Computed properties of VSnO4 (Pnc2)

This crystal was derived from HfO2 (P21/c) by replacing 50% of the Hf by Ti in an ordered pattern, then replacing Hf by Sn, then replacing Ti by V.

How was it computed?
We optimised the atoms and lattice with plane-wave r2SCAN in VASP, keeping the symmetry. We then ran the hybrid r2SCAN0 (VASP) on the result. For comparison we relaxed it with PBE (VASP).

Computing times, on virtual CPUs of a shared server
Method | k-points | One run
r2SCAN (VASP) | 5×5×4 | not given
r2SCAN (GPAW) | 5×5×4 | 3.6 min on 8 CPUs
PBE (VASP) | 5×5×4 | not given
rSCAN (VASP) | 5×5×4 | not given
r2SCAN0 (VASP) | 3×3×2 | not given
One run is the wall time to compute the 12-atom cell from scratch, at fixed geometry with those k-points, plus any analysis of its bands, orbitals and charges, which differs between methods.

The spins were started parallel, and another order may lie lower.

What does the calculation predict?
Property | Method and value
Band gap (eV) | r2SCAN gives 0.24, r2SCAN0 gives 3.35, PBE gives 0.00
Formation energy (eV/atom) | r2SCAN gives −2.220, PBE gives −1.936
Spin moment per atom (μB) | r2SCAN gives 0.17, r2SCAN0 gives 0.17, PBE gives 0.17
Volume per atom (Å³) | r2SCAN gives 10.85, PBE gives 11.24
Highest TO phonon at Γ (cm⁻¹) | PBE gives 643

The r2SCAN gap is so narrow that the bands may be crossed or inverted.

What is known of its stability?
At 0 K, PBE finds no imaginary vibration at the zone centre, though the machine-learned potential PET-OMat-S finds it unstable, with imaginary vibration at the zone centre (down to 306i cm⁻¹).

Where are the atoms?
The crystal is orthorhombic (Pnc2). Its primitive cell in fractional coordinates:
a, b, c = 4.98, 4.617, 5.663 Å; α, β, γ = 90°, 90°, 90°
O 0.4045 0.7597 0.8866
O 0.5646 0.2797 0.609
O 0.5646 0.2203 0.109
O 0.4045 0.7403 0.3866
O 0.0955 0.2597 0.3866
O 0.9354 0.7797 0.109
O 0.9354 0.7203 0.609
O 0.0955 0.2403 0.8866
V 0.25 0.5 0.6772
V 0.25 0 0.1772
Sn 0.75 0 0.8316
Sn 0.75 0.5 0.3316